Crystal record: BaSrRh2O6 (P3m1)

BaSrRh2O6 was built from BaIrO3 (P63mc) by replacing 50% of the Ba by Sr in an ordered pattern, then replacing Ir by Rh.

Structure relaxed by r2SCAN in the program VASP. Also run on that structure: the hybrid HSE06 (VASP). Relaxed separately: PBEsol (GPAW) and the machine-learned potential SevenNet-l3i5.

Computing times, on virtual CPUs of a shared Intel Xeon server
Method | k-points | One run
r2SCAN (VASP) | 6×6×6 | not given
r2SCAN (GPAW) | 6×6×6 | 11 min on 8 CPUs
PBEsol (GPAW) | 6×6×6 | 2 min on 4 CPUs
MS2 (VASP) | 6×6×6 | not given
mBEEF (VASP) | 6×6×6 | not given
HSE06 (VASP) | 6×6×6 | not given
SevenNet-l3i5 | n/a | under 1 s on 1 CPU
One run is the wall time to compute the 10-atom cell from scratch, at fixed geometry with those k-points, plus any analysis of its bands, orbitals and charges, which differs between methods. HSE06 (VASP) takes its exact exchange from every second k-point along each axis.

HSE06 tends to make a metal's bands too wide and its moments too large, so a GGA is often nearer to measurement. The density of states is a broadened average over interpolated bands, and can be 20% or more from the value at the Fermi level itself.

data_BaSrRh2O6
_symmetry_space_group_name_H-M 'P3m1'
_symmetry_Int_Tables_number 156
_cell_length_a 5.671
_cell_length_b 5.671
_cell_length_c 5.03
_cell_angle_alpha 90
_cell_angle_beta 90
_cell_angle_gamma 120
loop_
_atom_site_label
_atom_site_fract_x
_atom_site_fract_y
_atom_site_fract_z
O1 0.1594 0.3188 0.5889
O2 0.3167 0.1583 0.0847
Sr1 0.3333 0.6667 0.9846
Ba1 0.6667 0.3333 0.5204
Rh1 0 0 0.8344
Rh2 0 0 0.3345

At 0 K, SevenNet-l3i5 finds it unstable, with imaginary vibration at the zone centre (down to 76i cm⁻¹).

Property | Method and value
Formation energy (eV/atom) | r2SCAN gives −1.861, PBEsol gives −1.656, SevenNet-l3i5 gives −1.597
Volume per atom (Å³) | r2SCAN gives 14.01, PBEsol gives 13.89, SevenNet-l3i5 gives 14.84
Bulk modulus (GPa) | SevenNet-l3i5 gives 57
Density of states at E_F (states/eV per atom) | r2SCAN gives 0.57, HSE06 gives 0.23, PBEsol gives 0.57

It has no band gap in r2SCAN, and the states at the Fermi level are mainly Rh d and O p. It has none in HSE06 either.